Relaxed structures: Cd2SbTaAs4

In Cd2SbTaAs4, one As atom in 16 (next to 2 Cd and 2 Sb) was replaced by Si, S or Se. All runs used one cell of 32 atoms, in which the atoms and the lattice relaxed.

Cd2SbTaAs4 (Pmm2), relaxed in PBEsol (VASP):
{"group": "Pmm2", "cell": {"a": 4.2, "b": 8.869, "c": 5.952}, "sites": [["As", "1c", 0.5, 0, 0.2664], ["As", "1d", 0.5, 0.5, 0.231], ["As", "2g", 0, 0.2171, 0.739], ["Cd", "2h", 0.5, 0.2439, 0.0061], ["Sb", "1b", 0, 0.5, 0.5216], ["Ta", "1a", 0, 0, 0.4908]]}

Si substituting for As (next to 2 Cd and 2 Sb) in Cd2SbTaAs4 (Pmm2), 1 in 16, relaxed in PBEsol (VASP):
{"group": "Fmm2", "cell": {"a": 16.766, "b": 17.489, "c": 11.998}, "sites": [["As", "4a", 0, 0, 0.2547], ["As", "8b", 0.25, 0.25, 0.241], ["As", "8c", 0, 0.2497, 0.7462], ["As", "8d", 0.2496, 0, 0.7591], ["As", "16e", 0.1226, 0.1445, 0.0044], ["As", "16e", 0.1253, 0.1406, 0.5038], ["Cd", "8c", 0, 0.1212, 0.8671], ["Cd", "8c", 0, 0.1263, 0.3726], ["Cd", "16e", 0.2482, 0.1283, 0.8737], ["Sb", "8d", 0.1238, 0, 0.617], ["Sb", "8d", 0.126, 0, 0.1133], ["Si", "4a", 0, 0, 0.7548], ["Ta", "16e", 0.1237, 0.2485, 0.6326]]}

Si substituting for As (next to 2 Cd and 2 Sb) in Cd2SbTaAs4 (Pmm2), 1 in 16, relaxed in r2SCAN (VASP):
{"group": "Fmm2", "cell": {"a": 16.817, "b": 17.677, "c": 12.104}, "sites": [["As", "4a", 0, 0, 0.2562], ["As", "8b", 0.25, 0.25, 0.2397], ["As", "8c", 0, 0.2494, 0.7436], ["As", "8d", 0.2496, 0, 0.7601], ["As", "16e", 0.1226, 0.1442, 0.0052], ["As", "16e", 0.1252, 0.1412, 0.5049], ["Cd", "8c", 0, 0.1212, 0.8664], ["Cd", "8c", 0, 0.1277, 0.3722], ["Cd", "16e", 0.2485, 0.1291, 0.8739], ["Sb", "8d", 0.1245, 0, 0.6179], ["Sb", "8d", 0.1261, 0, 0.1156], ["Si", "4a", 0, 0, 0.7542], ["Ta", "16e", 0.124, 0.249, 0.6306]]}

S substituting for As (next to 2 Cd and 2 Sb) in Cd2SbTaAs4 (Pmm2), 1 in 16, relaxed in PBEsol (VASP) (doubtful: the cells may differ in a second way, such as a distortion that only some of them made, so their differences needn't come from the stated change):
32
Lattice="-8.4373 0 -5.9708 8.4375 0 -5.9711 0.0001 -8.616 -5.9709" pbc="T T T"
Ta -0.022 -8.382 -14.887
Sb 0.187 -4.303 -14.686
As -2.123 -8.611 -13.569
Cd -2.152 -6.374 -12.108
Cd 2.096 -6.885 -11.68
S 2.095 -4.303 -11.515
As -0.205 -6.988 -10.407
As 4.396 -6.988 -10.408
As -4.187 -6.39 -10.412
As 8.381 -6.389 -10.412
As -4.187 -2.217 -10.412
As -0.205 -1.619 -10.407
Sb 0.15 -4.303 -9.515
Sb 4.042 -4.303 -9.517
Ta -4.224 -8.382 -8.916
Ta -4.224 -0.225 -8.916
Sb -4.432 -4.303 -8.715
As -2.01 -4.303 -7.674
As 2.096 -4.303 -7.673
As 6.202 -4.303 -7.676
As -2.123 -8.611 -7.599
As 2.096 -8.535 -7.615
As 2.096 -0.072 -7.615
Cd -2.092 -6.374 -6.136
Cd -2.092 -2.232 -6.136
Cd 6.286 -2.232 -6.137
Cd 2.096 -6.376 -6.007
Cd 2.096 -2.23 -6.007
Cd -6.342 -1.721 -5.709
As -0.057 -2.217 -4.441
As -4.041 -1.618 -4.437
Ta -0.022 -0.225 -2.945

Se substituting for As (next to 2 Cd and 2 Sb) in Cd2SbTaAs4 (Pmm2), 1 in 16, relaxed in PBEsol (VASP) (doubtful: the cells may differ in a second way, such as a distortion that only some of them made, so their differences needn't come from the stated change):
{"group": "Fmm2", "cell": {"a": 16.789, "b": 17.317, "c": 11.958}, "sites": [["As", "4a", 0, 0, 0.2301], ["As", "8b", 0.25, 0.25, 0.2385], ["As", "8c", 0, 0.2481, 0.2383], ["As", "8d", 0.2444, 0, 0.2294], ["As", "16e", 0.1269, 0.1216, 0.5019], ["As", "16e", 0.1411, 0.1548, 0.0054], ["Cd", "8c", 0, 0.1207, 0.3674], ["Cd", "8c", 0, 0.1591, 0.9141], ["Cd", "16e", 0.2466, 0.1198, 0.3572], ["Sb", "8d", 0.1108, 0, 0.6424], ["Sb", "8d", 0.1161, 0, 0.0762], ["Se", "4a", 0, 0, 0.8919], ["Ta", "16e", 0.1253, 0.2369, 0.6268]]}

Se substituting for As (next to 2 Cd and 2 Sb) in Cd2SbTaAs4 (Pmm2), 1 in 16, relaxed in r2SCAN (VASP) (doubtful: the cells may differ in a second way, such as a distortion that only some of them made, so their differences needn't come from the stated change):
{"group": "Fmm2", "cell": {"a": 16.985, "b": 17.406, "c": 12.102}, "sites": [["As", "4a", 0, 0, 0.23], ["As", "8b", 0.25, 0.25, 0.2374], ["As", "8c", 0, 0.2476, 0.2335], ["As", "8d", 0.2438, 0, 0.2336], ["As", "16e", 0.127, 0.1218, 0.5025], ["As", "16e", 0.1372, 0.156, 0.0045], ["Cd", "8c", 0, 0.121, 0.3681], ["Cd", "8c", 0, 0.1563, 0.9025], ["Cd", "16e", 0.2476, 0.1208, 0.3609], ["Sb", "8d", 0.1155, 0, 0.6414], ["Sb", "8d", 0.1163, 0, 0.08], ["Se", "4a", 0, 0, 0.9], ["Ta", "16e", 0.1264, 0.2371, 0.6263]]}
